Computed properties of BaAu2AlGa (P21/m)

BaAu2AlGa was derived from BaAu2Ga2 (P4/nmm) by making a 2 + 2 superlattice of Ga and Al (100) planes.

Structure relaxed by r2SCAN in the program VASP. Relaxed separately: PBEsol (VASP) and the machine-learned potential MACE-MPA-0.

Computing times, on virtual CPUs of a shared Intel Xeon server
Method | k-points | One run
r2SCAN (VASP) | 6×3×3 | 4.2 min on 12 CPUs
PBEsol (VASP) | 6×3×3 | 3.4 min on 8 CPUs
OFR2 (VASP) | 6×3×3 | 6.5 min on 12 CPUs
MACE-MPA-0 | n/a | under 1 s on 1 CPU
One run is the wall time to compute the 20-atom cell from scratch, at fixed geometry with those k-points, plus any analysis of its bands, orbitals and charges, which differs between methods.

In a related crystal, the refractive index at 589 nm still moved on a denser k-mesh. Optical values are for the mean permittivity over polarisations, from direct transitions, broadened by 0.1 eV or more, and lack excitons, local fields and phonons. They have a k-mesh of their own (8×4×4), which can leave them a few per cent off. Free electrons have Gaussian fillings of 0.2 eV here, and an assumed damping of 0.1 eV. In tests on known metals, the reflectance of orange or red light was typically 5 points off, but up to 30 in coloured ones such as copper and gold. In tests on known crystals, the index and extinction at 193 nm were typically 0.1 off, and at times 0.6.

{"space_group": "P21/m (No. 11)", "abc_angstrom": [9.291, 4.635, 10.598], "angles": [90, 90.1, 90], "sites": [["Al", "2e", 0.3834, 0.25, 0.5045], ["Ga", "2e", 0.1347, 0.75, 0.5048], ["Al", "2e", 0.6236, 0.25, 0.1223], ["Ga", "2e", 0.1239, 0.25, 0.1149], ["Ba", "2e", 0.3648, 0.75, 0.2477], ["Ba", "2e", 0.1157, 0.25, 0.7462], ["Au", "2e", 0.6192, 0.75, 0.0052], ["Au", "2e", 0.8673, 0.25, 0.0059], ["Au", "2e", 0.6183, 0.25, 0.3693], ["Au", "2e", 0.1307, 0.25, 0.3848]]}

At 0 K, MACE-MPA-0 finds no imaginary vibration in a supercell of 40 atoms.

Property | r2SCAN | PBEsol | MACE-MPA-0
Formation energy (eV/atom) | −0.648 | −0.612 | −0.597
Volume per atom (Å³) | 22.82 | 22.10 | 23.48
Reflectance at 589 nm (%) | 65.9 | 68.8 | n/a
Refractive index at 589 nm | 2.38 | 1.91 | n/a
Extinction coefficient at 193 nm | 1.86 | 1.74 | n/a
Bulk modulus (GPa) | n/a | n/a | 58

It has no band gap in r2SCAN.